Relaxed structures: TaNbAsP

One point defect at a time was put into TaNbAsP: As-on-P antisite; Nb vacancy; As-on-Ta antisite. The perfect cell has 36 atoms. Its lattice was held, and the atoms relaxed.

A neutral As-on-P antisite in TaNbAsP (Imm2), 36-atom cell, relaxed in PBEsol:
{"group": "Imm2", "cell": {"a": 10.074, "b": 10.163, "c": 11.46}, "sites": [["As", "2a", 0, 0, 0.4999], ["As", "2b", 0, 0.5, 0.7514], ["As", "4c", 0.1677, 0.5, 0.9994], ["As", "4d", 0, 0.3339, 0.4997], ["As", "8e", 0.1659, 0.1669, 0.0002], ["Nb", "2b", 0, 0.5, 0.328], ["Nb", "4c", 0.1666, 0, 0.8281], ["Nb", "4d", 0, 0.1669, 0.3279], ["Nb", "8e", 0.1701, 0.3308, 0.8291], ["P", "4c", 0.1664, 0, 0.2501], ["P", "4d", 0, 0.1671, 0.7507], ["P", "8e", 0.1661, 0.3344, 0.2497], ["Ta", "2a", 0, 0, 0.0875], ["Ta", "4c", 0.1695, 0.5, 0.5849], ["Ta", "4d", 0, 0.3342, 0.0869], ["Ta", "8e", 0.1663, 0.1669, 0.5874]]}

A neutral Nb vacancy in TaNbAsP (Imm2), 36-atom cell, relaxed in PBEsol:
{"group": "Imm2", "cell": {"a": 10.074, "b": 10.163, "c": 11.46}, "sites": [["As", "2a", 0, 0, 0.8323], ["As", "4c", 0.1647, 0.5, 0.3371], ["As", "4d", 0, 0.3368, 0.8231], ["As", "8e", 0.1682, 0.1648, 0.3327], ["Nb", "4c", 0.1646, 0, 0.1601], ["Nb", "4d", 0, 0.1657, 0.6605], ["Nb", "8e", 0.1668, 0.3337, 0.1621], ["P", "2b", 0, 0.5, 0.0845], ["P", "4c", 0.1677, 0, 0.5833], ["P", "4d", 0, 0.1684, 0.0827], ["P", "8e", 0.1688, 0.3339, 0.5851], ["Ta", "2a", 0, 0, 0.4214], ["Ta", "4c", 0.1645, 0.5, 0.922], ["Ta", "4d", 0, 0.3275, 0.4246], ["Ta", "8e", 0.164, 0.1694, 0.9203]]}

A neutral As-on-Ta antisite in TaNbAsP (Imm2), 36-atom cell, relaxed in PBEsol:
36
Lattice="-5.0815 -5.0371 -5.73 -5.0815 5.0371 5.73 5.0815 5.0371 -5.73" pbc="T T T"
As -0.031 -0.004 -9.569
Ta -1.723 1.679 -8.568
Ta 1.652 1.679 -8.582
P -1.708 0.005 -6.686
P 1.678 3.327 -6.708
P -1.708 3.353 -6.686
Nb -3.4 -1.669 -5.777
Nb -3.416 1.679 -5.81
Nb -0.017 1.679 -5.787
As 1.711 4.887 -3.885
As -5.112 -1.675 -3.839
As -5.091 1.679 -3.835
As -1.743 1.679 -3.847
As 1.684 1.679 -3.802
As -1.697 5.089 -3.79
Ta -6.758 0.02 -2.806
Ta -3.408 -0.011 -2.841
Ta -0.048 0.037 -2.823
Ta -6.758 3.338 -2.806
Ta -0.048 3.321 -2.823
Ta -3.408 3.369 -2.841
As 0.615 6.716 -2.627
P -3.461 1.679 -0.974
P -0.047 4.99 -0.958
P -3.404 5.068 -0.978
P -0.047 8.443 -0.958
P -6.784 1.679 -0.921
P -0.016 1.679 -0.941
Nb -5.123 -0.044 -0.069
Nb -1.729 0.015 -0.078
Nb -1.729 3.343 -0.078
Nb -5.123 3.402 -0.069
Nb -8.482 -0.01 -0.047
Nb -1.746 6.716 -0.032
As -3.37 3.508 1.846
As -6.778 3.306 1.94
